Crystal record: Li2Ga2S3Te (C2)

This crystal was derived from Cu2Ga2S3Te (C2) by replacing Cu by Li.

How was it computed?
We optimised the atoms and lattice with plane-wave PBEsol in VASP, keeping the symmetry. For comparison we relaxed it with the hybrid HSE06 (VASP) and the machine-learned potential MACE-MPA-0.

Computing times, on virtual CPUs of a shared Intel Xeon server
Method | k-points | One run
PBEsol (VASP) | 5×5×5 | 2.8 min on 1 CPU
r2SCAN (VASP) | 5×5×5 | 2.7 min on 6 CPUs
DD-RSH-CAM (VASP) | 3×3×3 | 3.4 min on 8 CPUs
HSE06 (VASP) | 3×3×3 | 2.9 min on 16 CPUs
MACE-MPA-0 | n/a | under 1 s on 1 CPU
One run is the wall time to compute the 8-atom cell from scratch, at fixed geometry with those k-points, plus any analysis of its bands, orbitals and charges, which differs between methods. One run of DD-RSH-CAM (VASP) leaves out the run for its permittivity. Semilocal runs correct the energies, forces and stresses of HSE06 (VASP) for a coarse k-mesh, and a single run's time leaves them out.

Spin-orbit coupling is left out of the properties listed below, though the crystal holds Te. The formation energy's elemental references include the S8 molecule. The HSE06 k-mesh is coarse, which can put its gap about 0.05 eV off.

Where are the atoms?
Monoclinic, C2 (No. 5), with a = 11.839 Å, b = 5.648 Å, c = 5.862 Å, β = 117.3°
S 2b (0, 0.767, 1/2), 4c (0.2496, 0.285, 0.718)
Li 4c (0.3536, 0.493, 0.134)
Ga 4c (0.3719, 0.040, 0.609)
Te 2a (0, 0.272, 0)

Li has 3 S at 2.41 to 2.47 and 1 Te at 2.71 Å; Ga has 3 S at 2.29 to 2.30 and 1 Te at 2.58 Å.

What does the calculation predict?
Property | PBEsol | HSE06 | MACE-MPA-0
Band gap (eV) | 2.49 | 3.53 | n/a
Formation energy (eV/atom) | −0.906 | −1.019 | −0.908
Volume per atom (Å³) | 21.76 | 22.17 | 22.80
Bulk modulus (GPa) | 41 | n/a | 36
Harmonic-mean electron mass (m_e) | 0.320 | 0.338 | n/a
Harmonic-mean hole mass (m_e) | 0.54 | 0.61 | n/a

In PBEsol the gap is direct; the valence edge is mainly S p and Te p. TM in the program VASP has no result, as its relaxation didn't settle in 14 steps.

What is known of its stability?
At 0 K, PBEsol finds no imaginary vibration at the zone centre.